Relaxed structures: Co7Pd

One point defect at a time was put into Co7Pd: Co vacancy (site 2 of 3); H interstitial. The perfect cell has 24 atoms. Its lattice was held, and the atoms relaxed.

A neutral Co vacancy (site 2 of 3) in Co7Pd (P-6m2), 24-atom cell, spin-polarized, relaxed in PBEsol:
23
Lattice="2.5085 4.3448 -4.0267 2.5085 -4.3448 -4.0267 -5.0169 0 -4.0267" pbc="T T T"
Co -1.246 0.719 -10.067
Co -0.021 -0.035 -8.07
Co 1.266 2.147 -8.073
Co -1.28 2.178 -8.09
Co -2.489 -4.309 -8.037
Co 1.199 -2.192 -8.015
Co 2.491 0.02 -8.017
Pd -2.453 -1.479 -6.163
Co -2.493 2.875 -6.051
Co -1.227 -3.623 -6.029
Co 1.24 -3.615 -6.033
Co 0.017 -1.445 -6.04
Co -3.757 0.708 -6.04
Co -1.266 0.734 -6.047
Co 1.265 0.726 -6.046
Pd 0.006 2.893 -6.04
Co 2.513 2.886 -6.034
Pd 2.563 -1.48 -5.917
Co -2.519 0.058 -4.065
Co 1.124 -2.215 -4.029
Co 0.002 -0.001 -4.027
Co 2.48 0.134 -4.024
Co 1.282 2.175 -4.007

A neutral Co vacancy (site 2 of 3) in Co7Pd (P-6m2), 24-atom cell, spin-polarized, relaxed in r2SCAN:
23
Lattice="2.5305 4.383 -4.0704 2.5305 -4.383 -4.0704 -5.0611 0 -4.0704" pbc="T T T"
Co -1.205 0.696 -10.176
Co 1.107 2.081 -8.279
Co -1.276 2.36 -8.256
Co -0.2 -0.169 -8.16
Co -2.484 -4.125 -8.122
Co 2.379 -0.075 -8.026
Pd -2.419 -1.519 -6.538
Co -1.189 -3.696 -6.132
Co 0.072 -1.429 -6.11
Co -3.788 0.652 -6.102
Co -1.234 0.739 -6.109
Co 1.282 0.727 -6.111
Co -2.454 2.877 -6.08
Pd 0.038 2.9 -6.106
Co 2.542 2.91 -6.1
Pd 2.637 -1.529 -5.673
Co -2.434 0.008 -4.184
Co 0.864 -2.369 -4.059
Co 0.102 -0.059 -4.07
Co 2.484 0.437 -4.082
Co -1.224 2.104 -3.957
Co 1.282 2.384 -3.932
Co -1.257 0.699 -2.032

A neutral H interstitial in Co7Pd (P-6m2), 24-atom cell, spin-polarized, relaxed in PBEsol:
25
Lattice="2.5085 4.3448 -4.0267 2.5085 -4.3448 -4.0267 -5.0169 0 -4.0267" pbc="T T T"
H -1.163 -0.671 -8.962
Co 2.51 0.059 -8.064
Co -1.31 2.15 -8.054
Co -1.212 -2.23 -8.045
Co 0.038 0.022 -8.02
Pd 2.479 -1.464 -6.066
Co 3.746 0.746 -6.062
Co -2.5 2.871 -6.064
Co -1.241 -3.613 -6.046
Co 1.238 -3.624 -6.046
Pd -2.514 -1.452 -6.038
Co -0.009 -1.465 -6.037
Co -1.269 0.727 -6.038
Co 1.259 0.733 -6.041
Pd -0.005 2.893 -6.043
Co 2.503 2.887 -6.044
Co -1.205 -2.197 -4.028
Co 1.196 -2.207 -4.026
Co -2.511 0.05 -4.03
Co -0.003 -0.002 -4.033
Co 2.482 0.065 -4.016
Co -1.308 2.132 -4.035
Co 1.299 2.143 -4.037
Co 1.256 0.72 -2.02
Co 0 0 -0.009

A neutral H interstitial in Co7Pd (P-6m2), 24-atom cell, spin-polarized, relaxed in r2SCAN:
25
Lattice="2.5305 4.383 -4.0704 2.5305 -4.383 -4.0704 -5.0611 0 -4.0704" pbc="T T T"
H -1.175 -0.679 -9.049
Co 2.535 0.056 -8.153
Co -1.225 -2.255 -8.129
Co 0.045 0.025 -8.107
Co -1.318 2.171 -8.138
Co -1.257 -3.648 -6.111
Pd -2.535 -1.463 -6.102
Co -0.011 -1.477 -6.102
Pd 2.503 -1.475 -6.128
Co -1.277 0.732 -6.103
Co 1.262 0.735 -6.114
Co 3.779 0.751 -6.131
Co -2.521 2.898 -6.133
Pd -0.003 2.919 -6.109
Co 2.527 2.916 -6.111
Co -1.218 -2.211 -4.072
Co 1.21 -2.224 -4.065
Co -2.534 0.048 -4.072
Co -0.007 -0.001 -4.077
Co 2.498 0.066 -4.059
Co -1.314 2.153 -4.079
Co 1.308 2.162 -4.083
Co 1.263 0.725 -2.05
Co -1.278 0.726 -2.039
Co -0.001 -0.003 -0.012
